Computed properties of Ag3SBr (R32)

Ag3SBr was built from Ag3SI (R3) by replacing I by Br, then relaxing it anew from a structure of space group R32.

How was it computed?
The geometry is from r2SCAN (VASP, 450 eV cutoff) under symmetry constraints. Single-point runs followed with the hybrid HSE06 (PySCF). Values from PBEsol (VASP) follow a separate relaxation.

Computing times, on virtual CPUs of a shared Intel Xeon server
Method | k-points | One run
r2SCAN (VASP) | 6×6×6 | not given
r2SCAN (GPAW) | 6×6×6 | 80 s on 6 CPUs
PBEsol (VASP) | 6×6×6 | not given
MS2 (GPAW) | 6×6×6 | 2.4 min on 2 CPUs
HSE06 (PySCF) | 3×3×3 | not given
One run is the wall time to compute the 5-atom cell from scratch, at fixed geometry with those k-points, plus any analysis of its bands, orbitals and charges, which differs between methods.

A machine-learned potential finds that this structure, once disturbed, distorts and gains at least 13 meV per atom. The HSE06 k-mesh misses a band edge, which was reached by a step of 0.27 eV along the r2SCAN bands. The formation energy's elemental references include the Br2 molecule and the S8 molecule.

Where are the atoms?
The crystal is trigonal (R32). Its primitive cell in extended XYZ format, in Å:
5
Lattice="3.4289 1.9797 2.8105 -3.4289 1.9797 2.8105 0 -3.9593 2.8105" pbc="T T T"
S 0 0 0
Ag -1.425 -2.467 4.216
Ag 2.849 0 4.216
Ag -1.425 2.467 4.216
Br 0 0 4.216

What does the calculation predict?
Property | Method and value
Band gap (eV) | r2SCAN gives 0.76, HSE06 gives 1.14, PBEsol gives 0.26
Formation energy (eV/atom) | r2SCAN gives −0.273, PBEsol gives −0.149
Volume per atom (Å³) | r2SCAN gives 22.89, PBEsol gives 21.85
Harmonic-mean electron mass (m_e) | r2SCAN gives 0.205
Harmonic-mean hole mass (m_e) | r2SCAN gives 1.27
Highest TO phonon at Γ (cm⁻¹) | PBEsol gives 291

In r2SCAN the gap is indirect; the conduction edge is mainly Ag s, Ag d and S s.

What is known of its stability?
At 0 K, PBEsol finds it unstable, with imaginary vibration at the zone centre (down to 49i cm⁻¹). In r2SCAN another structure, of space group R3, lies 10 meV/atom lower.